Computed properties of Na2YbCl4 (I4/mmm)

Na2YbCl4 was modelled from Cs2YbCl4 (I4/mmm) by replacing Cs by Na.

How was it computed?
We optimised the atoms and lattice with plane-wave r2SCAN in our DFT code, keeping the symmetry. For comparison we relaxed it with the hybrid HSE06 (our DFT code), PBEsol (our DFT code) and the machine-learned potential PET-OMat-S.

Computing times, on virtual CPUs of a shared AMD EPYC server
Method | k-points | One run
r2SCAN (our DFT code) | 8×8×8 | 90 s on 1 CPU
PBEsol (our DFT code) | 8×8×8 | 53 s on 1 CPU
r2SCAN+SOC (our DFT code) | 8×8×8 | 3.4 min on 2 CPUs
HSE06 (our DFT code) | 8×8×8 | 2.1 min on 12 CPUs
PET-OMat-S | n/a | under 1 s on 1 CPU
One run is the wall time to compute the 7-atom cell from scratch, at fixed geometry with those k-points, plus any analysis of its bands, orbitals and charges, which differs between methods.

A machine-learned potential finds that this structure, once disturbed, distorts and gains at least 105 meV per atom.

Where are the atoms?
The crystal is tetragonal (I4/mmm). Its primitive cell in POSCAR format:
Na2YbCl4
1.0
0 -5.3064 0
-5.3064 0 0
2.6532 -2.6532 -7.2766
Cl Na Yb
4 2 1
Direct
0.5 0 0
0 0.5 0
0.1828 0.8172 0.6343
0.8172 0.1828 0.3657
0.3615 0.6385 0.2771
0.6385 0.3615 0.7229
0 0 0

Yb has 6 Cl at 2.65 to 2.66 Å.

What does the calculation predict?
Property | r2SCAN | HSE06 | PBEsol | PET-OMat-S
Band gap (eV) | 0.06 | 1.97 | 0.00 | n/a
Formation energy (eV/atom) | −2.151 | −2.026 | −1.907 | −1.829
Volume per atom (Å³) | 29.27 | 30.51 | 28.63 | 28.77
Harmonic-mean electron mass (m_e) | n/a | 0.471 | n/a | n/a
Highest TO phonon at Γ (cm⁻¹) | 274 | n/a | 271 | 252

The r2SCAN gap is so narrow that the bands may be crossed or inverted. AM05 in the program VASP disagrees on the band gap, giving 4.07 eV. rMS-RPBEl in the program VASP has no result, as its relaxation didn't settle in 14 steps.

What is known of its stability?
At 0 K, r2SCAN finds it unstable, with imaginary vibration at the zone centre (down to 89i cm⁻¹).